Relaxed structures: TaWMoP3

In TaWMoP3, every W atom was replaced by Mn or Nb. Each began in the structure of TaWMoP3, and the atoms and the lattice relaxed within its symmetry.

TaWMoP3 (R3), relaxed in PBE (VASP):
{"group": "R3", "cell": {"a": 5.667, "c": 9.725}, "sites": [["Mo", "3a", 0, 0, 0.9994], ["P", "9b", 0.0034, 0.6669, 0.8333], ["Ta", "3a", 0, 0, 0.6667], ["W", "3a", 0, 0, 0.3339]]}

TaNbMoP3 (R3), relaxed in PBE (VASP):
{"group": "R3", "cell": {"a": 5.72, "c": 9.836}, "sites": [["Mo", "3a", 0, 0, 0.0002], ["Nb", "3a", 0, 0, 0.3343], ["P", "9b", 0.0002, 0.6631, 0.5], ["Ta", "3a", 0, 0, 0.6655]]}

TaMnMoP3 (R3), held on the lattice of TaWMoP3, spin-polarized, relaxed in PBE (VASP):
{"group": "R3", "cell": {"a": 5.667, "c": 9.725}, "sites": [["Mn", "3a", 0, 0, 0.3345], ["Mo", "3a", 0, 0, 0.9959], ["P", "9b", 0.0061, 0.6567, 0.8333], ["Ta", "3a", 0, 0, 0.6697]]}
